Computed properties of LiInO2 (P3m1)

LiInO2 was built from LiTlO2 (P3m1) by replacing Tl by In.

We optimised the atoms and lattice with plane-wave PBEsol in VASP, keeping the symmetry. We then ran the hybrid HSE06 (VASP) on the result.

Computing times, on virtual CPUs of a shared Intel Xeon server
Method | k-points | One run
PBEsol (VASP) | 9×9×5 | 14 s on 1 CPU
r2SCAN (VASP) | 9×9×5 | 50 s on 1 CPU
mTASK (VASP) | 9×9×5 | 5.9 min on 1 CPU
B1WC (VASP) | 5×5×3 | 2.2 min on 1 CPU
HSE06 (VASP) | 5×5×3 | 2.6 min on 1 CPU
RPA@r2SCAN (VASP) | n/a | 18 min on 8 CPUs
One run is the wall time to compute the 4-atom cell from scratch, at fixed geometry with those k-points, plus any analysis of its bands, orbitals and charges, which differs between methods. The RPA's time for a cell covers about twenty starts of its program, on the primitive cell and several k-meshes, which count as one run.

For the thermal conductivity, force constants were fitted to randomly displaced supercells, with k-meshes of their own, for the phonons' Boltzmann equation with three-phonon, four-phonon and isotope scattering. The crystal is perfect, ordered and at its 0 K volume, and conduction and scattering by electrons are left out. With r2SCAN or PBEsol, half of about 90 measured crystals came within a fifth and nine in ten within a factor of 2, not counting the softest and most anharmonic, for which no value is given. Heat that tunnels between modes is added, by Wigner's formula. Where no program gave Born charges under r2SCAN, PBEsol's were used, which in eleven tests changed a value by up to 4%. Where vibrations are sensitive to thermal motion, as here, PBEsol has typically come out a sixth too low. A learned potential lacks long-range dipole forces, and is typically 10 to 25% from DFT.

data_LiInO2
_symmetry_space_group_name_H-M 'P3m1'
_symmetry_Int_Tables_number 156
_cell_length_a 3.222
_cell_length_b 3.222
_cell_length_c 5.244
_cell_angle_alpha 90
_cell_angle_beta 90
_cell_angle_gamma 120
loop_
_atom_site_label
_atom_site_fract_x
_atom_site_fract_y
_atom_site_fract_z
Li1 0 0 0.9946
O1 0 0 0.6389
O2 0.6667 0.3333 0.1916
In1 0.3333 0.6667 0.4383

At 0 K, PBEsol finds no imaginary vibration at the zone centre. The RPA's numerical error is about 5 meV per atom in a crystal with a clear gap and 15 in one without, or at times three times that, so it doesn't resolve smaller differences. In RPA@r2SCAN (VASP), at the PBEsol geometry and so with some strain energy, this crystal's formation energy from the elements is −1.968 eV/atom.

Band gap (eV): PBEsol gives 2.35, HSE06 gives 3.92
Formation energy (eV/atom): PBEsol gives −1.806
Volume per atom (Å³): PBEsol gives 11.79
Mean lattice thermal conductivity at 300 K (W/(m K)): PBEsol gives 7.7

In PBEsol the gap is indirect; the valence edge is mainly O p.

A sample of this composition has been made, with a cell that fits I41/amd (Glaum et al., 1991).